Relaxed structures: Be16SbTe15

A second Sb atom was put on Te sites at different distances from the first, in Sb-doped BeTe. All runs used one cell of 32 atoms, in which the atoms and the lattice relaxed.

Be16SbTe15 (I-43m), relaxed in r2SCAN (VASP):
{"group": "I-43m", "cell": {"a": 11.314}, "sites": [["Be", "8c", 0.1237, 0.1237, 0.8763], ["Be", "24g", 0.1249, 0.1249, 0.3747], ["Sb", "2a", 0, 0, 0], ["Te", "6b", 0, 0, 0.5], ["Te", "24g", 0, 0.25, 0.25]]}

Be16SbTe15 (I-43m), relaxed in PBEsol (GPAW):
{"group": "I-43m", "cell": {"a": 11.209}, "sites": [["Be", "8c", 0.1237, 0.1237, 0.8763], ["Be", "24g", 0.1249, 0.1249, 0.3748], ["Sb", "2a", 0, 0, 0], ["Te", "6b", 0, 0, 0.5], ["Te", "24g", 0.0001, 0.2499, 0.7501]]}

Be8SbTe7 (Fmm2), close pair, spin-polarized, relaxed in r2SCAN (VASP):
{"group": "Fmm2", "cell": {"a": 15.589, "b": 16.115, "c": 11.536}, "sites": [["Be", "4a", 0, 0, 0.5009], ["Be", "4a", 0, 0, 0.9739], ["Be", "8b", 0.25, 0.25, 0], ["Be", "8c", 0, 0.2474, 0.0032], ["Be", "8d", 0.2409, 0, 0.9926], ["Be", "16e", 0.1214, 0.1252, 0.2529], ["Be", "16e", 0.1271, 0.1261, 0.745], ["Sb", "8d", 0.1061, 0, 0.1376], ["Te", "8c", 0, 0.127, 0.8683], ["Te", "8c", 0, 0.1282, 0.3849], ["Te", "8d", 0.132, 0, 0.6249], ["Te", "16e", 0.1256, 0.2484, 0.127], ["Te", "16e", 0.2494, 0.1254, 0.8757]]}

Be8SbTe7 (Fmm2), close pair, spin-polarized, relaxed in PBEsol (GPAW):
{"group": "Fmm2", "cell": {"a": 15.573, "b": 15.911, "c": 11.356}, "sites": [["Be", "4a", 0, 0, 0.0145], ["Be", "4a", 0, 0, 0.4999], ["Be", "8b", 0.25, 0.25, 0.4998], ["Be", "8c", 0, 0.2482, 0.9984], ["Be", "8d", 0.2431, 0, 0.004], ["Be", "16e", 0.1234, 0.1249, 0.7489], ["Be", "16e", 0.1262, 0.1256, 0.2532], ["Sb", "8d", 0.116, 0, 0.8667], ["Te", "8c", 0, 0.1261, 0.1288], ["Te", "8c", 0, 0.1267, 0.6196], ["Te", "8d", 0.1295, 0, 0.3752], ["Te", "16e", 0.1253, 0.2491, 0.8739], ["Te", "16e", 0.2494, 0.1253, 0.1243]]}
